Relaxed structures: Zr6IrTe2

One point defect at a time was put into Zr6IrTe2: Zr vacancy (14-fold site); Te vacancy; Ir-on-Te antisite. The perfect cell has 27 atoms. Its lattice was held, and the atoms relaxed.

A neutral Zr vacancy (14-fold site) in Zr6IrTe2 (P31m), 27-atom cell, relaxed in r2SCAN:
26
Lattice="-3.9128 6.7772 3.6922 -3.9128 -6.7772 3.6922 7.8257 0 3.6922" pbc="T T T"
Zr -0.954 -1.632 1.851
Zr 1.89 0.01 1.851
Zr -2.352 -4.073 3.686
Zr 1.575 -2.727 3.693
Zr -3.138 -0.016 3.732
Zr 4.704 0.001 3.686
Ir -0.056 0.097 3.683
Zr 1.583 2.71 3.732
Zr -2.312 4.005 3.728
Te -0.013 -4.531 5.544
Te -3.941 -2.358 5.54
Te 3.93 -2.254 5.544
Zr -0.961 -1.667 5.49
Zr 1.924 -0.002 5.49
Te 4.013 2.234 5.54
Te -3.932 2.254 5.537
Te 0.014 4.533 5.537
Zr -0.977 1.692 5.625
Ir 3.844 -6.658 7.399
Zr 1.6 -2.771 7.353
Ir 0.03 -0.052 7.372
Zr -3.204 -0.025 7.359
Zr 1.624 2.762 7.359
Zr -0.973 1.685 9.127
Zr -0.937 -1.663 9.269
Zr 1.909 -0.02 9.269

A neutral Zr vacancy (14-fold site) in Zr6IrTe2 (P31m), 27-atom cell, relaxed in PBEsol:
26
Lattice="-3.88 6.7204 3.6366 -3.88 -6.7204 3.6366 7.76 0 3.6366" pbc="T T T"
Zr -0.956 -1.638 1.825
Zr 1.897 0.009 1.825
Zr -2.337 -4.043 3.63
Zr 1.554 -2.692 3.633
Zr 4.67 0.003 3.63
Ir -0.06 0.104 3.609
Zr -3.118 -0.024 3.679
Zr 1.58 2.689 3.679
Zr -2.302 3.988 3.677
Zr -0.965 -1.663 5.397
Zr 1.923 0.004 5.397
Te -0.008 -4.491 5.459
Te -3.915 -2.345 5.459
Te 3.893 -2.239 5.459
Zr -5.86 -0.022 5.499
Zr -0.974 1.686 5.53
Te -3.898 2.229 5.456
Te 3.988 2.218 5.459
Te 0.018 4.491 5.456
Zr 2.949 5.064 5.499
Zr 1.577 -2.732 7.242
Zr -3.165 -0.031 7.248
Zr 1.61 2.725 7.248
Ir 3.804 -6.589 7.312
Ir 0.029 -0.05 7.254
Zr -0.967 1.676 8.993

A neutral Te vacancy in Zr6IrTe2 (P31m), 27-atom cell, relaxed in r2SCAN:
{"group": "R3", "cell": {"a": 13.554, "c": 11.077}, "sites": [["Ir", "9b", 0.0011, 0.3359, 0], ["Te", "3a", 0, 0, 0.1768], ["Te", "3a", 0, 0, 0.8241], ["Te", "9b", 0.0017, 0.6675, 0.8334], ["Zr", "9b", 0.061, 0.8665, 0.9998], ["Zr", "9b", 0.063, 0.8611, 0.3349], ["Zr", "9b", 0.0633, 0.8624, 0.6651], ["Zr", "9b", 0.1651, 0.4172, 0.8334], ["Zr", "9b", 0.1661, 0.4169, 0.4992], ["Zr", "9b", 0.1675, 0.4205, 0.1672]]}

A neutral Te vacancy in Zr6IrTe2 (P31m), 27-atom cell, relaxed in PBEsol:
{"group": "R3", "cell": {"a": 13.441, "c": 10.91}, "sites": [["Ir", "9b", 0.001, 0.3359, 0.6666], ["Te", "3a", 0, 0, 0.4918], ["Te", "3a", 0, 0, 0.8427], ["Te", "9b", 0.0011, 0.6671, 0.5], ["Zr", "9b", 0.0621, 0.8667, 0.6665], ["Zr", "9b", 0.064, 0.8629, 0.3329], ["Zr", "9b", 0.0641, 0.8617, 0.0003], ["Zr", "9b", 0.1662, 0.4177, 0.4999], ["Zr", "9b", 0.1671, 0.4173, 0.1663], ["Zr", "9b", 0.1697, 0.4228, 0.8337]]}

A neutral Ir-on-Te antisite in Zr6IrTe2 (P31m), 27-atom cell, relaxed in r2SCAN:
{"group": "R3", "cell": {"a": 13.554, "c": 11.077}, "sites": [["Ir", "3a", 0, 0, 0.496], ["Ir", "9b", 0.0013, 0.3371, 0.0004], ["Te", "3a", 0, 0, 0.1648], ["Te", "3a", 0, 0, 0.8321], ["Te", "9b", 0.0007, 0.6669, 0.4996], ["Zr", "9b", 0.0608, 0.8737, 0.3436], ["Zr", "9b", 0.0612, 0.8641, 0.9984], ["Zr", "9b", 0.0625, 0.8717, 0.6598], ["Zr", "9b", 0.1651, 0.4162, 0.8313], ["Zr", "9b", 0.1652, 0.4163, 0.5004], ["Zr", "9b", 0.1669, 0.4185, 0.1689]]}

A neutral Ir-on-Te antisite in Zr6IrTe2 (P31m), 27-atom cell, relaxed in PBEsol:
{"group": "R3", "cell": {"a": 13.441, "c": 10.91}, "sites": [["Ir", "3a", 0, 0, 0.1632], ["Ir", "9b", 0.001, 0.3371, 0.6668], ["Te", "3a", 0, 0, 0.499], ["Te", "3a", 0, 0, 0.8321], ["Te", "9b", 0.0005, 0.6667, 0.1665], ["Zr", "9b", 0.0614, 0.8723, 0.0081], ["Zr", "9b", 0.0619, 0.8646, 0.6652], ["Zr", "9b", 0.0627, 0.8709, 0.328], ["Zr", "9b", 0.1661, 0.4168, 0.4982], ["Zr", "9b", 0.1663, 0.4168, 0.1674], ["Zr", "9b", 0.1692, 0.4203, 0.8351]]}
